Relaxed structures: Sn2Ge3Si3

In Sn2Ge3Si3, every Ge atom was replaced by C or Pb. Each began in the structure of Sn2Ge3Si3, and the atoms and the lattice relaxed within its symmetry.

Sn2Ge3Si3 (Pm), relaxed in LDA (CP2K):
{"group": "Pm", "cell": {"a": 6.679, "b": 4.029, "c": 6.979, "beta": 90.01}, "sites": [["Ge", "1a", 0.5662, 0, 0.8373], ["Ge", "1b", 0.4511, 0.5, 0.6633], ["Ge", "1b", 0.9172, 0.5, 0.3318], ["Si", "1a", 0.4526, 0, 0.1703], ["Si", "1a", 0.9238, 0, 0.8346], ["Si", "1b", 0.5604, 0.5, 0.3296], ["Sn", "1a", 0.0678, 0, 0.1649], ["Sn", "1b", 0.061, 0.5, 0.6682]]}

Sn2C3Si3 (Pm), unstable to distortion according to a learned potential, relaxed in PBE (GPAW):
{"group": "Pm", "cell": {"a": 6.795, "b": 2.713, "c": 7.541, "beta": 95.14}, "sites": [["C", "1a", 0.6027, 0, 0.2589], ["C", "1b", 0.6012, 0.5, 0.3429], ["C", "1b", 0.9176, 0.5, 0.6663], ["Si", "1a", 0.4203, 0, 0.7563], ["Si", "1a", 0.6535, 0, 0.0151], ["Si", "1b", 0.6507, 0.5, 0.5944], ["Sn", "1a", 0.027, 0, 0.9098], ["Sn", "1b", 0.127, 0.5, 0.4563]]}

Sn2C3Si3 (Pm), unstable to distortion according to a learned potential, relaxed in LDA (CP2K):
{"group": "Pm", "cell": {"a": 6.596, "b": 2.662, "c": 7.407, "beta": 93.84}, "sites": [["C", "1a", 0.5999, 0, 0.2607], ["C", "1b", 0.5972, 0.5, 0.346], ["C", "1b", 0.9211, 0.5, 0.6626], ["Si", "1a", 0.418, 0, 0.7605], ["Si", "1a", 0.6511, 0, 0.0155], ["Si", "1b", 0.6517, 0.5, 0.5963], ["Sn", "1a", 0.028, 0, 0.908], ["Sn", "1b", 0.1331, 0.5, 0.4502]]}

Sn2Pb3Si3 (Pm), relaxed in r2SCAN (our DFT code):
{"group": "Pm", "cell": {"a": 7.377, "b": 4.238, "c": 7.871, "beta": 90.11}, "sites": [["Pb", "1a", 0.5889, 0, 0.8626], ["Pb", "1b", 0.436, 0.5, 0.6359], ["Pb", "1b", 0.9074, 0.5, 0.3327], ["Si", "1a", 0.4431, 0, 0.1787], ["Si", "1a", 0.9527, 0, 0.85], ["Si", "1b", 0.5413, 0.5, 0.3062], ["Sn", "1a", 0.0866, 0, 0.1544], ["Sn", "1b", 0.044, 0.5, 0.6794]]}

Sn2Pb3Si3 (Pm), relaxed in PBE (GPAW) (doubtful: it relaxed to a cell whose proportions differ from the given one's by over 8%):
{"group": "Pm", "cell": {"a": 7.541, "b": 4.083, "c": 8.22, "beta": 90.21}, "sites": [["Pb", "1a", 0.5924, 0, 0.8716], ["Pb", "1b", 0.4327, 0.5, 0.6234], ["Pb", "1b", 0.9036, 0.5, 0.3411], ["Si", "1a", 0.4426, 0, 0.177], ["Si", "1a", 0.9526, 0, 0.8556], ["Si", "1b", 0.5403, 0.5, 0.3039], ["Sn", "1a", 0.0912, 0, 0.147], ["Sn", "1b", 0.0447, 0.5, 0.6803]]}

Sn2Pb3Si3 (Pm), relaxed in LDA (CP2K):
{"group": "Pm", "cell": {"a": 7.146, "b": 4.235, "c": 7.544, "beta": 90.18}, "sites": [["Pb", "1a", 0.5833, 0, 0.8564], ["Pb", "1b", 0.4384, 0.5, 0.6449], ["Pb", "1b", 0.9115, 0.5, 0.3289], ["Si", "1a", 0.4445, 0, 0.1803], ["Si", "1a", 0.9495, 0, 0.8448], ["Si", "1b", 0.5433, 0.5, 0.3102], ["Sn", "1a", 0.083, 0, 0.1572], ["Sn", "1b", 0.0464, 0.5, 0.6775]]}
